Relaxed structures: Pb5Sn3SeTe7

The amount of Sb in Pb5Sn3SeTe7 was varied, by putting it in place of one Te atom (site 5 of 7) in cells of 48 and 16 atoms. In each cell the atoms and the lattice relaxed.

Pb5Sn3SeTe7 (R3m), relaxed in PBEsol (our DFT code):
{"group": "R3m", "cell": {"a": 4.483, "c": 87.921}, "sites": [["Pb", "3a", 0, 0, 0.0629], ["Pb", "3a", 0, 0, 0.3122], ["Pb", "3a", 0, 0, 0.4393], ["Pb", "3a", 0, 0, 0.8159], ["Pb", "3a", 0, 0, 0.9357], ["Se", "3a", 0, 0, 0.5017], ["Sn", "3a", 0, 0, 0.1858], ["Sn", "3a", 0, 0, 0.5602], ["Sn", "3a", 0, 0, 0.6876], ["Te", "3a", 0, 0, 0.0007], ["Te", "3a", 0, 0, 0.1277], ["Te", "3a", 0, 0, 0.2474], ["Te", "3a", 0, 0, 0.3746], ["Te", "3a", 0, 0, 0.6241], ["Te", "3a", 0, 0, 0.7512], ["Te", "3a", 0, 0, 0.8732]]}

Pb5Sn3SeTe7 (R3m), relaxed in LDA (CP2K):
{"group": "R3m", "cell": {"a": 4.43, "c": 87.212}, "sites": [["Pb", "3a", 0, 0, 0.0625], ["Pb", "3a", 0, 0, 0.3117], ["Pb", "3a", 0, 0, 0.4387], ["Pb", "3a", 0, 0, 0.815], ["Pb", "3a", 0, 0, 0.9354], ["Se", "3a", 0, 0, 0.5018], ["Sn", "3a", 0, 0, 0.1851], ["Sn", "3a", 0, 0, 0.56], ["Sn", "3a", 0, 0, 0.6872], ["Te", "3a", 0, 0, 0.001], ["Te", "3a", 0, 0, 0.1279], ["Te", "3a", 0, 0, 0.2483], ["Te", "3a", 0, 0, 0.3754], ["Te", "3a", 0, 0, 0.6246], ["Te", "3a", 0, 0, 0.7517], ["Te", "3a", 0, 0, 0.8736]]}

Sb substituting for Te (site 5 of 7) in Pb5Sn3SeTe7 (R3m), 4.76% Sb, relaxed in r2SCAN (our DFT code):
48
Lattice="0.0064 7.8333 0.0024 6.7935 3.9222 0.0047 -2.2802 -1.3165 -29.8835" pbc="T T T"
Pb 2.252 3.913 -28.031
Pb -0.005 7.823 -28.031
Pb 4.515 7.826 -28.019
Te 0.013 5.228 -26.006
Te 4.539 5.231 -26.006
Te 2.279 9.145 -26.006
Pb -0.03 2.592 -24.146
Pb 4.496 2.596 -24.144
Pb 2.241 6.514 -24.14
Te 0.002 0.004 -22.128
Te 2.271 3.919 -22.126
Te 4.54 7.841 -22.149
Sn -0.053 5.189 -20.343
Sn 4.457 5.185 -20.345
Sn 2.199 9.097 -20.345
Te 0.03 2.599 -18.499
Te 4.532 2.645 -18.497
Te 2.238 6.512 -18.487
Sn 2.162 3.869 -16.677
Sn -0.089 7.768 -16.677
Sn 4.458 7.794 -16.629
Se -0.045 5.194 -15.09
Se 4.553 5.34 -15.071
Se 2.381 9.102 -15.071
Pb -0.122 2.641 -13.334
Pb 2.321 6.56 -13.323
Pb 4.499 10.326 -13.33
Te 0.022 0.016 -11.413
Te 2.291 3.93 -11.411
Sb 4.541 7.841 -11.427
Pb -0.069 5.18 -9.616
Pb 4.517 5.284 -9.606
Pb 2.314 9.099 -9.606
Te 0.025 2.627 -7.538
Te 2.297 6.546 -7.535
Te 4.56 10.46 -7.533
Pb 0 0.003 -5.718
Pb 2.269 3.917 -5.715
Pb 4.537 7.839 -5.732
Te 2.286 1.323 -3.654
Te 0.036 5.24 -3.651
Te 4.556 5.236 -3.651
Sn 0.006 2.611 -1.918
Sn 4.531 2.618 -1.916
Sn 2.266 6.528 -1.917
Te 2.29 3.934 -0.002
Te 0.032 7.846 -0.002
Te 4.561 7.853 0.003

Sb substituting for Te (site 5 of 7) in Pb5Sn3SeTe7 (R3m), 4.76% Sb, relaxed in PBEsol (our DFT code):
48
Lattice="0.0001 7.7237 -0.0007 6.6891 3.8619 -0.0015 -2.2249 -1.2845 -29.4366" pbc="T T T"
Pb 2.238 3.871 -27.587
Pb 0.012 7.726 -27.587
Pb 4.463 7.726 -27.58
Te 2.232 1.29 -25.656
Te 4.463 5.149 -25.657
Te 0.002 5.15 -25.655
Pb 0.007 2.576 -23.751
Pb 4.464 2.58 -23.752
Pb 2.236 6.44 -23.757
Te -0.001 0.003 -21.826
Te 2.232 3.86 -21.827
Te 4.458 7.723 -21.842
Sn 2.232 1.291 -20.012
Sn 4.464 5.15 -20.012
Sn 0.004 5.152 -20.016
Te 0.009 2.574 -18.232
Te 4.463 2.582 -18.233
Te 2.218 6.429 -18.233
Sn 2.232 3.865 -16.378
Sn 0.004 7.724 -16.378
Sn 4.46 7.724 -16.378
Se -0.029 5.132 -14.876
Se 4.461 5.182 -14.875
Se 2.259 8.995 -14.875
Pb -0.061 2.612 -13.124
Pb 2.301 6.477 -13.119
Pb 4.462 10.227 -13.126
Te 0.002 0.001 -11.278
Te 2.231 3.863 -11.279
Sb 4.464 7.726 -11.272
Pb -0.053 5.119 -9.433
Pb 4.46 5.211 -9.437
Pb 2.283 8.981 -9.437
Te 0.006 2.57 -7.464
Te 4.459 2.582 -7.464
Te 2.229 6.436 -7.462
Pb 0.001 0 -5.597
Pb 2.23 3.862 -5.598
Pb 4.464 7.726 -5.629
Te 4.457 5.15 -3.644
Te 0.002 5.15 -3.639
Te 2.229 9.009 -3.644
Sn 0.004 2.576 -1.871
Sn 4.463 2.578 -1.872
Sn 2.23 6.437 -1.872
Te 2.228 3.863 -0.046
Te 0 7.722 -0.046
Te 4.461 7.725 -0.045

Sb substituting for Te (site 5 of 7) in Pb5Sn3SeTe7 (R3m), 4.76% Sb, relaxed in LDA (CP2K):
48
Lattice="0.0092 7.635 -0.003 6.6258 3.8254 -0.0061 -2.1886 -1.2636 -29.0917" pbc="T T T"
Pb 2.233 3.837 -27.271
Pb 0.035 7.645 -27.271
Pb 4.442 7.651 -27.272
Te 2.221 1.284 -25.363
Te 0.019 5.098 -25.363
Te 4.434 5.102 -25.366
Pb 0.023 2.553 -23.503
Pb 4.434 2.563 -23.506
Pb 2.233 6.375 -23.509
Te 0.009 0.01 -21.602
Te 2.225 3.823 -21.605
Te 4.432 7.645 -21.616
Sn 2.223 1.286 -19.801
Sn 0.021 5.099 -19.802
Sn 4.437 5.103 -19.804
Te 0.019 2.55 -18.009
Te 4.429 2.562 -18.012
Te 2.213 6.364 -18.012
Sn 2.223 3.831 -16.169
Sn 0.025 7.64 -16.169
Sn 4.436 7.648 -16.169
Se -0.01 5.081 -14.655
Se 4.429 5.125 -14.655
Se 2.247 8.903 -14.655
Pb 4.437 10.113 -12.952
Pb -0.054 2.591 -12.946
Pb 2.304 6.417 -12.942
Te 0.007 0.004 -11.125
Te 2.218 3.825 -11.128
Sb 4.433 7.646 -11.125
Pb -0.047 5.059 -9.332
Pb 4.43 5.17 -9.337
Pb 2.288 8.881 -9.337
Te 0.013 2.541 -7.377
Te 4.419 2.561 -7.38
Te 2.214 6.365 -7.378
Pb 0.006 0.004 -5.555
Pb 2.218 3.824 -5.558
Pb 4.431 7.644 -5.596
Te 0.006 5.09 -3.618
Te 4.417 5.096 -3.625
Te 2.217 8.907 -3.625
Sn 0.01 2.547 -1.863
Sn 4.423 2.555 -1.866
Sn 2.215 6.365 -1.867
Te 2.207 3.819 -0.028
Te 4.422 7.64 -0.032
Te 6.632 11.457 -0.034

Sb substituting for Te (site 5 of 7) in Pb5Sn3SeTe7 (R3m), 14.3% Sb, relaxed in r2SCAN (our DFT code):
16
Lattice="2.2546 3.9052 0 -2.2546 3.9052 0 0 -2.6034 29.7661" pbc="T T T"
Te 0 0 0.006
Pb 0 5.207 1.85
Te 0 2.603 3.881
Pb 0 0 5.747
Te 0 5.207 7.75
Sn 0 2.603 9.553
Te 0 0 11.352
Sn 0 5.207 13.243
Se 0 2.603 14.702
Pb 0 0 16.589
Sb 0 5.207 18.345
Pb 0 2.603 20.038
Te 0 0 22.235
Pb 0 5.207 23.989
Te 0 2.603 26.136
Sn 0 0 27.829

Sb substituting for Te (site 5 of 7) in Pb5Sn3SeTe7 (R3m), 14.3% Sb, relaxed in PBEsol (our DFT code):
16
Lattice="2.2263 3.856 0 -2.2263 3.856 0 0 -2.5707 29.2982" pbc="T T T"
Pb 0 5.141 1.834
Te 0 2.571 3.779
Pb 0 0 5.673
Te 0 5.141 7.597
Sn 0 2.571 9.421
Te 0 0 11.171
Sn 0 5.141 13.066
Se 0 2.571 14.482
Pb 0 0 16.337
Sb 0 5.141 18.061
Pb 0 2.571 19.772
Te 0 0 21.86
Pb 0 5.141 23.639
Te 0 2.571 25.683
Sn 0 0 27.399
Te 0 5.141 29.259

Sb substituting for Te (site 5 of 7) in Pb5Sn3SeTe7 (R3m), 14.3% Sb, relaxed in LDA (CP2K):
16
Lattice="2.2008 3.8118 0 -2.2008 3.8118 0 0 -2.5412 28.9946" pbc="T T T"
Pb 0 5.082 1.809
Te 0 2.541 3.745
Pb 0 0 5.585
Te 0 5.082 7.495
Sn 0 2.541 9.301
Te 0 0 11.068
Sn 0 5.082 12.948
Se 0 2.541 14.382
Pb 0 0 16.19
Sb 0 5.082 17.893
Pb 0 2.541 19.542
Te 0 0 21.64
Pb 0 5.082 23.361
Te 0 2.541 25.408
Sn 0 0 27.1
Te 0 -2.541 28.987
